BaCaCuIn (R3m)

This crystal was derived from BaCaCuGa (R3m) by replacing Ga by In.

r2SCAN: meta-GGA DFT (our DFT code), gave the structure
HSE06: hybrid DFT (our DFT code), relaxed for itself

Computing times, on virtual CPUs of a shared Intel Xeon server
Method | k-points | One run
r2SCAN (our DFT code) | 10×10×10 | 4.9 min on 1 CPU
r2SCAN+rVV10 (our DFT code) | 10×10×10 | 2.5 min on 1 CPU
HSE06 (our DFT code) | 8×8×8 | 2.9 min on 8 CPUs
One run is the wall time to compute the 4-atom cell from scratch, at fixed geometry with those k-points, plus any analysis of its bands, orbitals and charges, which differs between methods.

The plasma energy is the unscreened one, from the bands' slopes on the Fermi surface, which was sampled on a fine grid of its own, and not on the k-mesh. It is not the plasmon's energy, which is shifted by transitions between bands. Among metals that have been measured, Drude fits to optical data mostly come within 10% of such values for simple and noble metals. They are up to about 40% lower for transition metals and their compounds, and lower still for strongly correlated ones. The mean over directions is a root mean square. The product ρλ of resistivity and mean free path follows from the Fermi surface alone, which was sampled on a fine grid of its own, and not on the k-mesh. It assumes one mean free path λ for all electrons, and gives neither ρ nor λ by itself. The smaller it is, the less resistivity a thin film's or wire's surfaces add. As a guide to real films it is rough: among metals that have been measured, fits to resistivity against thickness match it for some, and are larger for most, at times tenfold. The mean over directions is a harmonic one. HSE06 tends to make a metal's bands too wide and its moments too large, so a GGA is often nearer to measurement.

data_BaCaCuIn
_symmetry_space_group_name_H-M 'R3m'
_symmetry_Int_Tables_number 160
_cell_length_a 4.666
_cell_length_b 4.666
_cell_length_c 22.701
_cell_angle_alpha 90
_cell_angle_beta 90
_cell_angle_gamma 120
loop_
_atom_site_label
_atom_site_fract_x
_atom_site_fract_y
_atom_site_fract_z
Ca1 0 0 0.1718
Cu1 0 0 0.7659
In1 0 0 0.4311
Ba1 0 0 0.9982

Property | Method and value
Formation energy (eV/atom) | r2SCAN gives −0.232, HSE06 gives −0.217
Volume per atom (Å³) | r2SCAN gives 35.67, HSE06 gives 36.15
Drude plasma energy (mean over directions), in eV | r2SCAN gives 2.98
Resistivity times mean free path, ρλ (mean over directions), in 10⁻¹⁶ Ω m² | r2SCAN gives 26.7

It has no band gap in r2SCAN. It has none in HSE06 either. SOGGA11 in the program VASP disagrees on the volume per atom, giving 41.96 Å³.

At 0 K, PBEsol in our DFT code finds an imaginary vibration in a supercell of 256 atoms, which may only come from too few k-points.